Relaxed structures: I

One point defect at a time was put into pure I: Xe interstitial; Cu interstitial; H interstitial. The perfect cell has 32 atoms. Its lattice was held, and the atoms relaxed.

A neutral Xe interstitial in I (P2/c), 32-atom cell, relaxed in rVV10:
33
Lattice="8.9041 -0.377 7.2998 0.7788 9.7035 7.719 -0.6158 -9.087 8.4496" pbc="T T T"
I 2.236 -0.216 3.585
I 1.059 1.571 5.895
I 1.037 -2.795 6.123
I 4.451 0.084 7.441
I 8.763 -0.156 7.499
I 0.586 5.347 7.599
I 4.84 4.367 7.69
I 4.123 -4.895 8.095
I -0.094 -4.511 8.74
I 3.877 7.487 9.285
I 7.479 -1.926 9.468
I 2.653 -1.397 9.612
I 8.029 2.646 9.633
I 3.469 2.885 9.77
I 3.166 -6.819 9.923
I 6.547 0.298 11.408
I 6.824 -5.389 11.466
I 6.931 4.806 11.689
I 4.305 -2.466 11.759
I 2.698 5.025 11.842
I 1.836 0.684 12.111
Xe 1.813 -4.952 12.663
I 5.558 2.013 13.6
I 6.022 6.802 13.553
I 5.09 -7.456 13.768
I 6.04 -3.431 13.973
I 0.842 -1.831 14.131
I 1.292 2.574 14.319
I 8.613 -0.374 15.25
I 4.432 -0.062 15.476
I 8.229 2.674 16.986
I 7.49 -1.938 17.618
I 6.657 0.162 19.467

A neutral Cu interstitial in I (P2/c), 32-atom cell, relaxed in rVV10:
33
Lattice="8.9041 -0.377 7.2998 0.7788 9.7035 7.719 -0.6158 -9.087 8.4496" pbc="T T T"
I 2.277 -0.006 3.775
I 1.27 2.02 5.813
I 1.01 -2.653 5.976
I 8.876 -0.356 7.369
I 4.815 4.62 7.509
I 4.468 0.029 7.6
I 0.122 0.381 8.002
I -0.214 -4.407 8.282
I 7.951 2.551 9.386
I 7.63 -2.078 9.51
I 4.022 7.651 9.5
I 3.593 2.957 9.699
I 3.237 -1.673 9.88
I 2.993 -6.519 9.995
Cu 0.959 -3.015 10.136
I 7.066 4.603 11.373
I 6.694 -0.097 11.563
I 6.411 -4.796 11.724
I 2.685 5.01 11.72
I 2.299 0.375 12.006
I 1.924 -4.417 12.099
I 6.142 6.651 13.403
I 5.792 1.929 13.587
I 5.442 -2.781 13.77
I 5.103 -7.353 13.947
I 1.418 2.33 14.056
I 0.985 -2.329 14.256
I 9.33 4.654 15.227
I 4.938 4.924 15.579
I 4.613 0.221 15.755
I 8.14 2.919 17.396
I 7.809 -1.713 17.575
I 6.855 0.322 19.709

A neutral H interstitial in I (P2/c), 32-atom cell, spin-polarized, relaxed in rVV10:
33
Lattice="8.9041 -0.377 7.2998 0.7788 9.7035 7.719 -0.6158 -9.087 8.4496" pbc="T T T"
I 2.313 -0.023 3.811
I 1.348 1.948 5.91
I 0.965 -2.691 6.036
I 4.524 0.011 7.71
I 0.498 5.112 7.879
I 0.092 0.277 8.107
I -0.177 -4.287 8.266
I 7.726 -1.996 9.496
I 8.214 2.86 9.466
I 4.002 7.648 9.473
I 3.697 3.002 9.737
I 3.023 -6.69 9.865
I 3.292 -1.649 9.902
I 6.771 -0.041 11.543
I 7.057 4.866 11.527
H 0.73 -4.916 11.632
I 6.463 -4.888 11.609
I 2.719 4.995 11.743
I 2.311 0.329 11.992
I 2.233 -4.399 12.213
I 6.09 6.773 13.523
I 5.814 1.907 13.591
I 5.433 -2.869 13.677
I 5.123 -7.445 13.947
I 1.397 2.354 14.031
I 0.959 -2.131 14.364
I 4.891 4.864 15.647
I 4.611 0.105 15.683
I 8.298 -9.285 15.855
I 4.275 -4.457 15.956
I 8.204 2.875 17.32
I 7.794 -1.719 17.608
I 6.843 0.275 19.638
